Computed properties of Y6Rh2Al5ZnGe4 (Amm2)

This crystal was derived from Y3RhAl3Ge2 (P-62m) by replacing 16.7% of the Al by In in an ordered pattern, then replacing In by Zn.

The geometry is from r2SCAN (our DFT code, 500 eV cutoff) under symmetry constraints. Values from the hybrid HSE06 (our DFT code), PBEsol (our DFT code) and the machine-learned potential SevenNet-l3i5 follow a separate relaxation.

Computing times, on virtual CPUs of a shared Intel Xeon server
Method | k-points | One run
r2SCAN (our DFT code) | 5×5×4 | 3.2 min on 2 CPUs
r2SCAN (GPAW) | 5×5×4 | not given
PBEsol (our DFT code) | 5×5×4 | 2.4 min on 2 CPUs
r2SCAN+D3(BJ) (our DFT code) | 5×5×4 | 2 min on 2 CPUs
HSE06 (our DFT code) | 5×5×4 | 1.8 min on 16 CPUs
SevenNet-l3i5 | n/a | 1.3 s on 1 CPU
One run is the wall time to compute the 18-atom cell from scratch, at fixed geometry with those k-points, plus any analysis of its bands, orbitals and charges, which differs between methods.

HSE06 tends to make a metal's bands too wide and its moments too large, so a GGA is often nearer to measurement. The density of states is a broadened average over interpolated bands, and can be 20% or more from the value at the Fermi level itself.

The crystal is orthorhombic (Amm2). Its primitive cell in POSCAR format:
Y6Rh2Al5ZnGe4
1.0
6.9341 -0.0227 0
-3.4867 6.0391 0
0 0 8.4631
Zn Al Ge Y Rh
1 5 4 6 2
Direct
0 0.2355 0.25
0 0.226 0.75
0.2253 0.0045 0.25
0.2293 0.9983 0.75
0.7747 0.7791 0.25
0.7707 0.7691 0.75
0.6633 0.3345 0.25
0.6665 0.332 0.75
0.3367 0.6711 0.25
0.3335 0.6655 0.75
0 0.5848 0.0019
0 0.5848 0.4981
0.5887 0.0019 0.001
0.5887 0.0019 0.499
0.4113 0.4131 0.001
0.4113 0.4131 0.499
0 0.9924 0.9963
0 0.9924 0.5037

At 0 K, SevenNet-l3i5 finds no imaginary vibration in a supercell of 72 atoms.

Property | Method and value
Formation energy (eV/atom) | r2SCAN gives −0.955, HSE06 gives −1.012, PBEsol gives −0.907, SevenNet-l3i5 gives −0.889
Volume per atom (Å³) | r2SCAN gives 19.65, HSE06 gives 19.60, PBEsol gives 19.17, SevenNet-l3i5 gives 19.70
Bulk modulus (GPa) | SevenNet-l3i5 gives 93
Density of states within 0.4 eV of E_F (states/eV per atom) | r2SCAN gives 0.26, HSE06 gives 0.21, PBEsol gives 0.31

It has no band gap in r2SCAN. It has none in HSE06 either.